Ca3La3As2PS3 (Cm)

This crystal was derived from CaLaAsSe (R3m) by replacing Se by S, then replacing 33.3% of the As by P in an ordered pattern.

How was it computed?
We optimised the atoms and lattice with plane-wave HSE06 in our DFT code, keeping the symmetry. For comparison we relaxed it with r2SCAN (our DFT code) and the machine-learned potential PET-MAD-S 1.6.

Computing times, on virtual CPUs of a shared AMD EPYC server
Method | k-points | One run
HSE06 (our DFT code) | 3×3×3 | 90 s on 2 CPUs
r2SCAN (our DFT code) | 4×5×5 | 3.3 min on 1 CPU
LAK (VASP) | 4×5×5 | not given
TASK (VASP) | 4×5×5 | not given
HISS (our DFT code) | 2×2×2 | 84 s on 1 CPU
PET-MAD-S 1.6 | n/a | under 1 s on 1 CPU
One run is the wall time to compute the 12-atom cell from scratch, at fixed geometry with those k-points, plus any analysis of its bands, orbitals and charges, which differs between methods. Semilocal runs correct the energies, forces and stresses of HSE06 (our DFT code) and HISS (our DFT code) for a coarse k-mesh, and a single run's time leaves them out.

The formation energy's elemental references include orthorhombic P and the S8 molecule.

Where are the atoms?
The crystal is monoclinic (Cm). Its primitive cell in extended XYZ format, in Å:
12
Lattice="0 2.45 -6.7998 6.3648 -3.6748 0.0001 -6.3648 -3.6748 0.0001" pbc="T T T"
Ca 0 -4.861 -6.767
Ca -2.089 -1.243 -6.761
Ca 2.089 -1.243 -6.761
P 0 -4.902 -1.682
As -2.124 -1.224 -1.641
As 2.124 -1.224 -1.641
S -2.12 -3.671 -5.059
S 2.12 -3.671 -5.059
S 0 -0.008 -5.06
La 0 -2.476 -3.288
La 4.265 -2.437 -3.299
La -4.265 -2.437 -3.299

What does the calculation predict?
Method | Band gap (eV) | Formation energy (eV/atom) | Volume per atom (Å³) | Bulk modulus (GPa)
HSE06 | 1.29 | −1.981 | 26.51 | n/a
r2SCAN | 1.03 | −2.074 | 26.60 | n/a
PET-MAD-S 1.6 | n/a | −2.081 | 26.53 | 55

In HSE06 the gap is indirect. LDA in the program VASP disagrees on the band gap, giving 0.42 eV. PBEsol in our DFT code disagrees on the band gap, giving 0.54 eV.

What is known of its stability?
At 0 K, HSE06 finds no imaginary vibration at the zone centre.